Relaxed structures: LaGa2

Biaxial strain was applied to LaGa2 in the (11-20) plane. Positive strain is tensile. The atoms and the rest of the lattice relaxed, so that the only stress is the imposed one.

LaGa2 (P6/mmm), -1.2% biaxial strain in the (11-20) plane, relaxed in PBEsol (GPAW):
{"group": "Cmmm", "cell": {"a": 4.322, "b": 7.351, "c": 4.315}, "sites": [["Ga", "4j", 0, 0.3326, 0.5], ["La", "2a", 0, 0, 0]]}

LaGa2 (P6/mmm), -2.4% biaxial strain in the (11-20) plane, relaxed in PBEsol (GPAW):
{"group": "Cmmm", "cell": {"a": 4.349, "b": 7.262, "c": 4.263}, "sites": [["Ga", "4j", 0, 0.332, 0.5], ["La", "2a", 0, 0, 0]]}

LaGa2 (P6/mmm), -2.4% biaxial strain in the (11-20) plane, relaxed in r2SCAN (VASP):
{"group": "Cmmm", "cell": {"a": 4.339, "b": 7.255, "c": 4.38}, "sites": [["Ga", "4j", 0, 0.3321, 0.5], ["La", "2a", 0, 0, 0]]}

LaGa2 (P6/mmm), -3.6% biaxial strain in the (11-20) plane, relaxed in PBEsol (GPAW):
{"group": "Cmmm", "cell": {"a": 4.379, "b": 7.172, "c": 4.21}, "sites": [["Ga", "4j", 0, 0.3313, 0.5], ["La", "2a", 0, 0, 0]]}

LaGa2 (P6/mmm), -3.6% biaxial strain in the (11-20) plane, relaxed in AM05 (VASP):
{"group": "Cmmm", "cell": {"a": 4.353, "b": 7.139, "c": 4.22}, "sites": [["Ga", "4j", 0, 0.3315, 0.5], ["La", "2a", 0, 0, 0]]}

LaGa2 (P6/mmm), -3.6% biaxial strain in the (11-20) plane, relaxed in r2SCAN (VASP):
{"group": "Cmmm", "cell": {"a": 4.365, "b": 7.166, "c": 4.326}, "sites": [["Ga", "4j", 0, 0.3314, 0.5], ["La", "2a", 0, 0, 0]]}

LaGa2 (P6/mmm), -3.6% biaxial strain in the (11-20) plane, other dimensions held, relaxed in PBEsol (GPAW):
{"group": "Cmmm", "cell": {"a": 4.296, "b": 7.172, "c": 4.21}, "sites": [["Ga", "4j", 0, 0.332, 0.5], ["La", "2a", 0, 0, 0]]}

LaGa2 (P6/mmm), -3.6% biaxial strain in the (11-20) plane, other dimensions held, relaxed in r2SCAN (VASP):
{"group": "Cmmm", "cell": {"a": 4.292, "b": 7.166, "c": 4.326}, "sites": [["Ga", "4j", 0, 0.332, 0.5], ["La", "2a", 0, 0, 0]]}
